Relaxed structures: LaRh3B

In LaRh3B, every La atom was replaced by Sc, Y or Lu. Each began in the structure of LaRh3B, and the atoms and the lattice relaxed within its symmetry.

LaRh3B (Pm-3m), relaxed in PBEsol (VASP):
{"group": "Pm-3m", "cell": {"a": 4.224}, "sites": [["B", "1b", 0.5, 0.5, 0.5], ["La", "1a", 0, 0, 0], ["Rh", "3c", 0, 0.5, 0.5]]}

LaRh3B (Pm-3m), relaxed in LDA (GPAW):
{"group": "Pm-3m", "cell": {"a": 4.203}, "sites": [["B", "1b", 0.5, 0.5, 0.5], ["La", "1a", 0, 0, 0], ["Rh", "3c", 0, 0.5, 0.5]]}

LaRh3B (Pm-3m), relaxed in vdW-DF (SIESTA):
{"group": "Pm-3m", "cell": {"a": 4.344}, "sites": [["B", "1b", 0.5, 0.5, 0.5], ["La", "1a", 0, 0, 0], ["Rh", "3c", 0, 0.5, 0.5]]}

ScRh3B (Pm-3m), relaxed in PBEsol (VASP):
{"group": "Pm-3m", "cell": {"a": 4.072}, "sites": [["B", "1b", 0.5, 0.5, 0.5], ["Rh", "3c", 0, 0.5, 0.5], ["Sc", "1a", 0, 0, 0]]}

ScRh3B (Pm-3m), relaxed in LDA (GPAW):
{"group": "Pm-3m", "cell": {"a": 4.043}, "sites": [["B", "1b", 0.5, 0.5, 0.5], ["Rh", "3c", 0, 0.5, 0.5], ["Sc", "1a", 0, 0, 0]]}

ScRh3B (Pm-3m), relaxed in r2SCAN (VASP):
{"group": "Pm-3m", "cell": {"a": 4.098}, "sites": [["B", "1b", 0.5, 0.5, 0.5], ["Rh", "3c", 0, 0.5, 0.5], ["Sc", "1a", 0, 0, 0]]}

YRh3B (Pm-3m), relaxed in PBEsol (VASP):
{"group": "Pm-3m", "cell": {"a": 4.149}, "sites": [["B", "1b", 0.5, 0.5, 0.5], ["Rh", "3c", 0, 0.5, 0.5], ["Y", "1a", 0, 0, 0]]}

YRh3B (Pm-3m), relaxed in LDA (GPAW):
{"group": "Pm-3m", "cell": {"a": 4.122}, "sites": [["B", "1b", 0.5, 0.5, 0.5], ["Rh", "3c", 0, 0.5, 0.5], ["Y", "1a", 0, 0, 0]]}

LuRh3B (Pm-3m), relaxed in PBEsol (VASP):
{"group": "Pm-3m", "cell": {"a": 4.123}, "sites": [["B", "1b", 0.5, 0.5, 0.5], ["Lu", "1a", 0, 0, 0], ["Rh", "3c", 0, 0.5, 0.5]]}

LuRh3B (Pm-3m), relaxed in LDA (GPAW):
{"group": "Pm-3m", "cell": {"a": 4.094}, "sites": [["B", "1b", 0.5, 0.5, 0.5], ["Lu", "1a", 0, 0, 0], ["Rh", "3c", 0, 0.5, 0.5]]}

LuRh3B (Pm-3m), relaxed in vdW-DF (SIESTA):
{"group": "Pm-3m", "cell": {"a": 4.227}, "sites": [["B", "1b", 0.5, 0.5, 0.5], ["Lu", "1a", 0, 0, 0], ["Rh", "3c", 0, 0.5, 0.5]]}

YRh3B (Pm-3m), held on the lattice of LaRh3B, relaxed in PBEsol (VASP):
{"group": "Pm-3m", "cell": {"a": 4.224}, "sites": [["B", "1b", 0.5, 0.5, 0.5], ["Rh", "3c", 0, 0.5, 0.5], ["Y", "1a", 0, 0, 0]]}

YRh3B (Pm-3m), held on the lattice of LaRh3B, relaxed in LDA (GPAW):
{"group": "Pm-3m", "cell": {"a": 4.203}, "sites": [["B", "1b", 0.5, 0.5, 0.5], ["Rh", "3c", 0, 0.5, 0.5], ["Y", "1a", 0, 0, 0]]}

YRh3B (Pm-3m), held on the lattice of LaRh3B, relaxed in r2SCAN (VASP):
{"group": "Pm-3m", "cell": {"a": 4.262}, "sites": [["B", "1b", 0.5, 0.5, 0.5], ["Rh", "3c", 0, 0.5, 0.5], ["Y", "1a", 0, 0, 0]]}
